Trigonal CuInSe2 from first principles

The starting structure is that of HgTe (F-43m), with Hg replaced by equal parts of Cu and In and Te replaced by Se in one ordered arrangement.

Method
PBEsol: plane-wave DFT, gave the structure
PET-OMat-S: machine-learned potential, relaxed for itself

Computing times, on virtual CPUs of a shared Intel Xeon (Granite Rapids) server
Method | k-points | One run
PBEsol | 10×10×10 | 1.9 min on 1 CPU
PET-OMat-S | n/a | under 1 s on 1 CPU
One run is the wall time to compute the 4-atom cell from scratch, at fixed geometry with those k-points, plus any analysis of its bands, orbitals and charges, which differs between methods.

The density of states is a broadened average over interpolated bands, and can be 20% or more from the value at the Fermi level itself. The k-mesh alone can make changes of about 3% in the density of states, so its trend here is hardly resolved.

Structure
Trigonal, R3m (No. 160, hexagonal axes), with a = 4.075 Å, c = 19.998 Å
Cu 3a (0, 0, 0.4898)
Se 3a (0, 0, 0.1366), 3a (0, 0, 0.6140)
In 3a (0, 0, 0.0097)

Stability
At 0 K, PBEsol finds no imaginary vibration at the zone centre.

Properties
Property | PBEsol | PET-OMat-S
Formation energy (eV/atom) | −0.358 | −0.393
Volume per atom (Å³) | 23.97 | 25.30
Bulk modulus (GPa) | n/a | 50
Density of states at E_F (states/eV per atom) | 0.13 | n/a
Highest phonon at Γ (cm⁻¹) | 225 | 218

It has no band gap in PBEsol, and the states at the Fermi level are mainly Se p and Cu d.

Experiment
A sample of this composition has been made, with a cell that fits I-42d (quoted by Mobarak et al., 2020).